Relaxed structures: H2CoO2

Sheets with different numbers of (0001) layers were taken from layered H2CoO2, stacked as in the bulk. Each sheet stands free in vacuum, and its atoms and in-plane lattice relaxed.

A sheet of H2CoO2 (P-3m1), 4 layers, spin-polarized, relaxed in r2SCAN+rVV10 (VASP):
20
Lattice="3.1103 0 0 -1.5551 2.6936 0 0 0 30.8393" pbc="T T F"
H 1.555 0.898 6.594
O 1.555 0.898 7.557
Co 0 0 8.608
O 0 1.796 9.667
H 0 1.796 10.635
H 1.555 0.898 11.126
O 1.555 0.898 12.094
Co 0 0 13.153
O 0 1.796 14.21
H 0 1.796 15.178
H 1.555 0.898 15.661
O 1.555 0.898 16.629
Co 0 0 17.687
O 0 1.796 18.745
H 0 1.796 19.713
H 1.555 0.898 20.204
O 1.555 0.898 21.172
Co 0 0 22.231
O 0 1.796 23.282
H 0 1.796 24.245

A sheet of H2CoO2 (P-3m1), 4 layers, spin-polarized, relaxed in rev-vdW-DF2 (VASP):
20
Lattice="3.1066 0 0 -1.5533 2.6904 0 0 0 30.8393" pbc="T T F"
H 1.553 0.897 6.469
O 1.553 0.897 7.443
Co 0 0 8.504
O 0 1.794 9.579
H 0 1.794 10.558
H 1.553 0.897 11.067
O 1.553 0.897 12.046
Co 0 0 13.117
O 0 1.794 14.189
H 0 1.794 15.168
H 1.553 0.897 15.672
O 1.553 0.897 16.651
Co 0 0 17.722
O 0 1.794 18.794
H 0 1.794 19.773
H 1.553 0.897 20.281
O 1.553 0.897 21.26
Co 0 0 22.335
O 0 1.794 23.396
H 0 1.794 24.37
